Relaxed structures: In5P2Sb3

In In5P2Sb3, every Sb atom was replaced by As or Bi. Each began in the structure of In5P2Sb3, and the atoms and the lattice relaxed within its symmetry.

In5P2Sb3 (I-4m2), relaxed in r2SCAN+D3(BJ)-ATM:
{"group": "I-4m2", "cell": {"a": 4.433, "c": 31.36}, "sites": [["In", "2a", 0, 0, 0], ["In", "4e", 0, 0, 0.1961], ["In", "4e", 0, 0, 0.392], ["P", "4f", 0, 0.5, 0.652], ["Sb", "2c", 0, 0.5, 0.25], ["Sb", "4f", 0, 0.5, 0.054]]}

In5P2Sb3 (I-4m2), relaxed in HISS:
{"group": "I-4m2", "cell": {"a": 4.413, "c": 31.258}, "sites": [["In", "2a", 0, 0, 0], ["In", "4e", 0, 0, 0.1962], ["In", "4e", 0, 0, 0.3922], ["P", "4f", 0, 0.5, 0.652], ["Sb", "2c", 0, 0.5, 0.25], ["Sb", "4f", 0, 0.5, 0.0539]]}

In5P2Sb3 (I-4m2), relaxed in HSE06:
{"group": "I-4m2", "cell": {"a": 4.444, "c": 31.464}, "sites": [["In", "2a", 0, 0, 0], ["In", "4e", 0, 0, 0.1962], ["In", "4e", 0, 0, 0.3921], ["P", "4f", 0, 0.5, 0.652], ["Sb", "2c", 0, 0.5, 0.25], ["Sb", "4f", 0, 0.5, 0.0539]]}

In5P2As3 (I-4m2), relaxed in r2SCAN:
{"group": "I-4m2", "cell": {"a": 4.263, "c": 30.123}, "sites": [["As", "2c", 0, 0.5, 0.25], ["As", "4f", 0, 0.5, 0.0513], ["In", "2a", 0, 0, 0], ["In", "4e", 0, 0, 0.1988], ["In", "4e", 0, 0, 0.3974], ["P", "4f", 0, 0.5, 0.6507]]}

In5P2As3 (I-4m2), relaxed in PBEsol:
{"group": "I-4m2", "cell": {"a": 4.246, "c": 29.993}, "sites": [["As", "2c", 0, 0.5, 0.25], ["As", "4f", 0, 0.5, 0.0514], ["In", "2a", 0, 0, 0], ["In", "4e", 0, 0, 0.1987], ["In", "4e", 0, 0, 0.3973], ["P", "4f", 0, 0.5, 0.6507]]}

In5P2As3 (I-4m2), relaxed in r2SCAN+D3(BJ)-ATM:
{"group": "I-4m2", "cell": {"a": 4.246, "c": 30.009}, "sites": [["As", "2c", 0, 0.5, 0.25], ["As", "4f", 0, 0.5, 0.0513], ["In", "2a", 0, 0, 0], ["In", "4e", 0, 0, 0.1988], ["In", "4e", 0, 0, 0.3974], ["P", "4f", 0, 0.5, 0.6507]]}

In5P2As3 (I-4m2), relaxed in HISS:
{"group": "I-4m2", "cell": {"a": 4.23, "c": 29.909}, "sites": [["As", "2d", 0, 0.5, 0.75], ["As", "4f", 0, 0.5, 0.5513], ["In", "2b", 0, 0, 0.5], ["In", "4e", 0, 0, 0.1026], ["In", "4e", 0, 0, 0.3012], ["P", "4f", 0, 0.5, 0.1507]]}

In5P2As3 (I-4m2), relaxed in HSE06:
{"group": "I-4m2", "cell": {"a": 4.261, "c": 30.115}, "sites": [["As", "2c", 0, 0.5, 0.25], ["As", "4f", 0, 0.5, 0.0513], ["In", "2a", 0, 0, 0], ["In", "4e", 0, 0, 0.1988], ["In", "4e", 0, 0, 0.3973], ["P", "4f", 0, 0.5, 0.6507]]}

In5P2Bi3 (I-4m2), relaxed in PBEsol:
{"group": "I-4m2", "cell": {"a": 4.495, "c": 32.1}, "sites": [["Bi", "2c", 0, 0.5, 0.25], ["Bi", "4f", 0, 0.5, 0.0551], ["In", "2a", 0, 0, 0], ["In", "4e", 0, 0, 0.1951], ["In", "4e", 0, 0, 0.3895], ["P", "4f", 0, 0.5, 0.6527]]}

In5P2Bi3 (I-4m2), relaxed in r2SCAN+D3(BJ)-ATM:
{"group": "I-4m2", "cell": {"a": 4.501, "c": 32.099}, "sites": [["Bi", "2c", 0, 0.5, 0.25], ["Bi", "4f", 0, 0.5, 0.0551], ["In", "2a", 0, 0, 0], ["In", "4e", 0, 0, 0.1952], ["In", "4e", 0, 0, 0.3897], ["P", "4f", 0, 0.5, 0.6527]]}

In5P2Bi3 (I-4m2), relaxed in HISS:
{"group": "I-4m2", "cell": {"a": 4.48, "c": 31.939}, "sites": [["Bi", "2d", 0, 0.5, 0.75], ["Bi", "4f", 0, 0.5, 0.5549], ["In", "2b", 0, 0, 0.5], ["In", "4e", 0, 0, 0.11], ["In", "4e", 0, 0, 0.3047], ["P", "4f", 0, 0.5, 0.1526]]}

In5P2Bi3 (I-4m2), relaxed in HSE06:
{"group": "I-4m2", "cell": {"a": 4.513, "c": 32.189}, "sites": [["Bi", "2c", 0, 0.5, 0.25], ["Bi", "4f", 0, 0.5, 0.0549], ["In", "2a", 0, 0, 0], ["In", "4e", 0, 0, 0.1952], ["In", "4e", 0, 0, 0.3899], ["P", "4f", 0, 0.5, 0.6526]]}

In5P2As3 (I-4m2), held on the lattice of In5P2Sb3, relaxed in r2SCAN:
{"group": "I-4m2", "cell": {"a": 4.453, "c": 31.463}, "sites": [["As", "2d", 0, 0.5, 0.75], ["As", "4f", 0, 0.5, 0.5513], ["In", "2b", 0, 0, 0.5], ["In", "4e", 0, 0, 0.1025], ["In", "4e", 0, 0, 0.3011], ["P", "4f", 0, 0.5, 0.1507]]}

In5P2As3 (I-4m2), held on the lattice of In5P2Sb3, relaxed in PBEsol:
{"group": "I-4m2", "cell": {"a": 4.431, "c": 31.269}, "sites": [["As", "2c", 0, 0.5, 0.25], ["As", "4f", 0, 0.5, 0.0514], ["In", "2a", 0, 0, 0], ["In", "4e", 0, 0, 0.1988], ["In", "4e", 0, 0, 0.3973], ["P", "4f", 0, 0.5, 0.6507]]}

In5P2As3 (I-4m2), held on the lattice of In5P2Sb3, relaxed in r2SCAN+D3(BJ)-ATM:
{"group": "I-4m2", "cell": {"a": 4.435, "c": 31.324}, "sites": [["As", "2c", 0, 0.5, 0.25], ["As", "4f", 0, 0.5, 0.0513], ["In", "2a", 0, 0, 0], ["In", "4e", 0, 0, 0.1989], ["In", "4e", 0, 0, 0.3974], ["P", "4f", 0, 0.5, 0.6507]]}

In5P2As3 (I-4m2), held on the lattice of In5P2Sb3, relaxed in HISS:
{"group": "I-4m2", "cell": {"a": 4.416, "c": 31.226}, "sites": [["As", "2d", 0, 0.5, 0.75], ["As", "4f", 0, 0.5, 0.5513], ["In", "2b", 0, 0, 0.5], ["In", "4e", 0, 0, 0.1026], ["In", "4e", 0, 0, 0.3011], ["P", "4f", 0, 0.5, 0.1507]]}

In5P2As3 (I-4m2), held on the lattice of In5P2Sb3, relaxed in HSE06:
{"group": "I-4m2", "cell": {"a": 4.446, "c": 31.431}, "sites": [["As", "2c", 0, 0.5, 0.25], ["As", "4f", 0, 0.5, 0.0513], ["In", "2a", 0, 0, 0], ["In", "4e", 0, 0, 0.1988], ["In", "4e", 0, 0, 0.3974], ["P", "4f", 0, 0.5, 0.6507]]}
